Relaxed structures: Ni2AsSb

Hydrostatic pressure was applied to Ni2AsSb. The atoms and the lattice relaxed at each pressure.

Ni2AsSb (P-6m2), at 2 GPa, relaxed in PBEsol (VASP):
{"group": "P-6m2", "cell": {"a": 3.745, "c": 5.002}, "sites": [["As", "1b", 0, 0, 0.5], ["Ni", "2h", "1/3", "2/3", 0.261], ["Sb", "1e", "2/3", "1/3", 0]]}

Ni2AsSb (P-6m2), at 4 GPa, relaxed in PBEsol (VASP):
{"group": "P-6m2", "cell": {"a": 3.729, "c": 4.981}, "sites": [["As", "1b", 0, 0, 0.5], ["Ni", "2h", "1/3", "2/3", 0.261], ["Sb", "1e", "2/3", "1/3", 0]]}

Ni2AsSb (P-6m2), at 6 GPa, relaxed in PBEsol (VASP):
{"group": "P-6m2", "cell": {"a": 3.713, "c": 4.961}, "sites": [["As", "1b", 0, 0, 0.5], ["Ni", "2h", "1/3", "2/3", 0.261], ["Sb", "1e", "2/3", "1/3", 0]]}

Ni2AsSb (P-6m2), at 8 GPa, relaxed in PBEsol (VASP):
{"group": "P-6m2", "cell": {"a": 3.699, "c": 4.942}, "sites": [["As", "1b", 0, 0, 0.5], ["Ni", "2h", "1/3", "2/3", 0.261], ["Sb", "1e", "2/3", "1/3", 0]]}
